Relaxed structures: HfCu2

In HfCu2, every Cu atom was replaced by Li, Zn or Ag. Each began in the structure of HfCu2, and the atoms and the lattice relaxed within its symmetry.

HfCu2 (P6/mmm), relaxed in r2SCAN (our DFT code):
{"group": "P6/mmm", "cell": {"a": 4.224, "c": 2.873}, "sites": [["Cu", "2d", "1/3", "2/3", 0.5], ["Hf", "1a", 0, 0, 0]]}

HfCu2 (P6/mmm), relaxed in PBEsol (our DFT code):
{"group": "P6/mmm", "cell": {"a": 4.212, "c": 2.836}, "sites": [["Cu", "2d", "1/3", "2/3", 0.5], ["Hf", "1a", 0, 0, 0]]}

HfCu2 (P6/mmm), relaxed in LDA (Quantum ESPRESSO):
{"group": "P6/mmm", "cell": {"a": 4.167, "c": 2.783}, "sites": [["Cu", "2d", "1/3", "2/3", 0.5], ["Hf", "1a", 0, 0, 0]]}

HfCu2 (P6/mmm), relaxed in TM (VASP):
{"group": "P6/mmm", "cell": {"a": 4.214, "c": 2.831}, "sites": [["Cu", "2d", "1/3", "2/3", 0.5], ["Hf", "1a", 0, 0, 0]]}

HfCu2 (P6/mmm), relaxed in rSCAN (GPAW):
{"group": "P6/mmm", "cell": {"a": 4.233, "c": 2.873}, "sites": [["Cu", "2d", "1/3", "2/3", 0.5], ["Hf", "1a", 0, 0, 0]]}

HfLi2 (P6/mmm), relaxed in PBEsol (our DFT code):
{"group": "P6/mmm", "cell": {"a": 4.756, "c": 2.785}, "sites": [["Hf", "1a", 0, 0, 0], ["Li", "2d", "1/3", "2/3", 0.5]]}

HfLi2 (P6/mmm), relaxed in LDA (Quantum ESPRESSO):
{"group": "P6/mmm", "cell": {"a": 4.676, "c": 2.745}, "sites": [["Hf", "1a", 0, 0, 0], ["Li", "2d", "1/3", "2/3", 0.5]]}

HfLi2 (P6/mmm), relaxed in rSCAN (GPAW):
{"group": "P6/mmm", "cell": {"a": 4.855, "c": 2.79}, "sites": [["Hf", "1a", 0, 0, 0], ["Li", "2d", "1/3", "2/3", 0.5]]}

HfZn2 (P6/mmm), relaxed in r2SCAN (our DFT code):
{"group": "P6/mmm", "cell": {"a": 4.268, "c": 3.137}, "sites": [["Hf", "1a", 0, 0, 0], ["Zn", "2d", "1/3", "2/3", 0.5]]}

HfZn2 (P6/mmm), relaxed in PBEsol (our DFT code):
{"group": "P6/mmm", "cell": {"a": 4.255, "c": 3.097}, "sites": [["Hf", "1a", 0, 0, 0], ["Zn", "2d", "1/3", "2/3", 0.5]]}

HfZn2 (P6/mmm), relaxed in LDA (Quantum ESPRESSO):
{"group": "P6/mmm", "cell": {"a": 4.194, "c": 3.068}, "sites": [["Hf", "1a", 0, 0, 0], ["Zn", "2d", "1/3", "2/3", 0.5]]}

HfZn2 (P6/mmm), relaxed in TM (VASP):
{"group": "P6/mmm", "cell": {"a": 4.257, "c": 3.097}, "sites": [["Hf", "1a", 0, 0, 0], ["Zn", "2d", "1/3", "2/3", 0.5]]}

HfZn2 (P6/mmm), relaxed in rSCAN (GPAW):
{"group": "P6/mmm", "cell": {"a": 4.26, "c": 3.142}, "sites": [["Hf", "1a", 0, 0, 0], ["Zn", "2d", "1/3", "2/3", 0.5]]}

HfAg2 (P6/mmm), relaxed in PBEsol (our DFT code):
{"group": "P6/mmm", "cell": {"a": 4.677, "c": 2.82}, "sites": [["Ag", "2d", "1/3", "2/3", 0.5], ["Hf", "1a", 0, 0, 0]]}

HfAg2 (P6/mmm), relaxed in LDA (Quantum ESPRESSO):
{"group": "P6/mmm", "cell": {"a": 4.626, "c": 2.787}, "sites": [["Ag", "2d", "1/3", "2/3", 0.5], ["Hf", "1a", 0, 0, 0]]}

HfAg2 (P6/mmm), relaxed in TM (VASP):
{"group": "P6/mmm", "cell": {"a": 4.687, "c": 2.825}, "sites": [["Ag", "2d", "1/3", "2/3", 0.5], ["Hf", "1a", 0, 0, 0]]}

HfAg2 (P6/mmm), relaxed in rSCAN (GPAW):
{"group": "P6/mmm", "cell": {"a": 4.724, "c": 2.844}, "sites": [["Ag", "2d", "1/3", "2/3", 0.5], ["Hf", "1a", 0, 0, 0]]}

HfAg2 (P6/mmm), held on the lattice of HfCu2, relaxed in r2SCAN (our DFT code):
{"group": "P6/mmm", "cell": {"a": 4.224, "c": 2.874}, "sites": [["Ag", "2d", "1/3", "2/3", 0.5], ["Hf", "1a", 0, 0, 0]]}

HfAg2 (P6/mmm), held on the lattice of HfCu2, relaxed in PBEsol (our DFT code):
{"group": "P6/mmm", "cell": {"a": 4.212, "c": 2.836}, "sites": [["Ag", "2d", "1/3", "2/3", 0.5], ["Hf", "1a", 0, 0, 0]]}

HfAg2 (P6/mmm), held on the lattice of HfCu2, relaxed in LDA (Quantum ESPRESSO):
{"group": "P6/mmm", "cell": {"a": 4.166, "c": 2.784}, "sites": [["Ag", "2d", "1/3", "2/3", 0.5], ["Hf", "1a", 0, 0, 0]]}

HfAg2 (P6/mmm), held on the lattice of HfCu2, relaxed in TM (VASP):
{"group": "P6/mmm", "cell": {"a": 4.214, "c": 2.831}, "sites": [["Ag", "2d", "1/3", "2/3", 0.5], ["Hf", "1a", 0, 0, 0]]}

HfAg2 (P6/mmm), held on the lattice of HfCu2, relaxed in rSCAN (GPAW):
{"group": "P6/mmm", "cell": {"a": 4.233, "c": 2.872}, "sites": [["Ag", "2d", "1/3", "2/3", 0.5], ["Hf", "1a", 0, 0, 0]]}
